Relaxed structures: ZnHfO3

In ZnHfO3 at 6 GPa, every O atom was replaced by S or Se. Each began in the structure of ZnHfO3, and the atoms and the lattice relaxed at 6 GPa within its symmetry.

ZnHfO3 (R-3), at 6 GPa, relaxed in PBEsol (GPAW):
{"group": "R-3", "cell": {"a": 5.294, "c": 13.725}, "sites": [["Hf", "6c", 0, 0, 0.1449], ["O", "18f", 0.0032, 0.7005, 0.7511], ["Zn", "6c", 0, 0, 0.3621]]}

ZnHfS3 (R-3), at 6 GPa, relaxed in r2SCAN (VASP):
{"group": "R-3", "cell": {"a": 6.215, "c": 16.773}, "sites": [["Hf", "6c", 0, 0, 0.1599], ["S", "18f", 0.0073, 0.3212, 0.7472], ["Zn", "6c", 0, 0, 0.3567]]}

ZnHfS3 (R-3), at 6 GPa, relaxed in PBEsol (GPAW):
{"group": "R-3", "cell": {"a": 6.157, "c": 16.662}, "sites": [["Hf", "6c", 0, 0, 0.1612], ["S", "18f", 0.0061, 0.6825, 0.7463], ["Zn", "6c", 0, 0, 0.3519]]}

ZnHfSe3 (R-3), at 6 GPa, relaxed in r2SCAN (VASP):
{"group": "R-3", "cell": {"a": 6.476, "c": 17.582}, "sites": [["Hf", "6c", 0, 0, 0.1632], ["Se", "18f", 0.0071, 0.6595, 0.4136], ["Zn", "6c", 0, 0, 0.3508]]}

ZnHfSe3 (R-3), at 6 GPa, relaxed in PBEsol (GPAW):
{"group": "R-3", "cell": {"a": 6.404, "c": 17.467}, "sites": [["Hf", "6c", 0, 0, 0.1654], ["Se", "18f", 0.0026, 0.661, 0.4129], ["Zn", "6c", 0, 0, 0.3452]]}
